Relaxed structures: La4Ti3O12

Biaxial strain was applied to La4Ti3O12 in the (0001) plane. Positive strain is tensile. The atoms and the rest of the lattice relaxed, so that the only stress is the imposed one.

La4Ti3O12 (R-3), relaxed in PBEsol (VASP):
{"group": "R-3", "cell": {"a": 5.532, "c": 25.938}, "sites": [["La", "6c", 0, 0, 0.1341], ["La", "6c", 0, 0, 0.2874], ["O", "18f", 0, 0.4399, 0.7081], ["O", "18f", 0.0083, 0.4359, 0.8774], ["Ti", "3a", 0, 0, 0], ["Ti", "6c", 0, 0, 0.4247]]}

La4Ti3O12 (R-3), -0.75% biaxial strain in the (0001) plane, relaxed in PBEsol (VASP):
{"group": "R-3", "cell": {"a": 5.49, "c": 26.101}, "sites": [["La", "6c", 0, 0, 0.1342], ["La", "6c", 0, 0, 0.2874], ["O", "18f", 0.0006, 0.5583, 0.292], ["O", "18f", 0.0092, 0.4384, 0.8774], ["Ti", "3a", 0, 0, 0], ["Ti", "6c", 0, 0, 0.4245]]}

La4Ti3O12 (R-3), -1.5% biaxial strain in the (0001) plane, relaxed in PBEsol (VASP):
{"group": "R-3", "cell": {"a": 5.449, "c": 26.27}, "sites": [["La", "6c", 0, 0, 0.1343], ["La", "6c", 0, 0, 0.2874], ["O", "18f", 0.0012, 0.5564, 0.292], ["O", "18f", 0.0102, 0.4411, 0.8773], ["Ti", "3a", 0, 0, 0], ["Ti", "6c", 0, 0, 0.4244]]}

La4Ti3O12 (R-3), -2.25% biaxial strain in the (0001) plane, relaxed in PBEsol (VASP):
{"group": "R-3", "cell": {"a": 5.407, "c": 26.447}, "sites": [["La", "6c", 0, 0, 0.1344], ["La", "6c", 0, 0, 0.2874], ["O", "18f", 0.0018, 0.4475, 0.292], ["O", "18f", 0.011, 0.5672, 0.8772], ["Ti", "3a", 0, 0, 0], ["Ti", "6c", 0, 0, 0.4242]]}

La4Ti3O12 (R-3), -2.25% biaxial strain in the (0001) plane, other dimensions held, relaxed in PBEsol (VASP):
{"group": "R-3", "cell": {"a": 5.407, "c": 25.938}, "sites": [["La", "6c", 0, 0, 0.1337], ["La", "6c", 0, 0, 0.2876], ["O", "18f", 0.0019, 0.4479, 0.2918], ["O", "18f", 0.0125, 0.567, 0.8768], ["Ti", "3a", 0, 0, 0], ["Ti", "6c", 0, 0, 0.425]]}
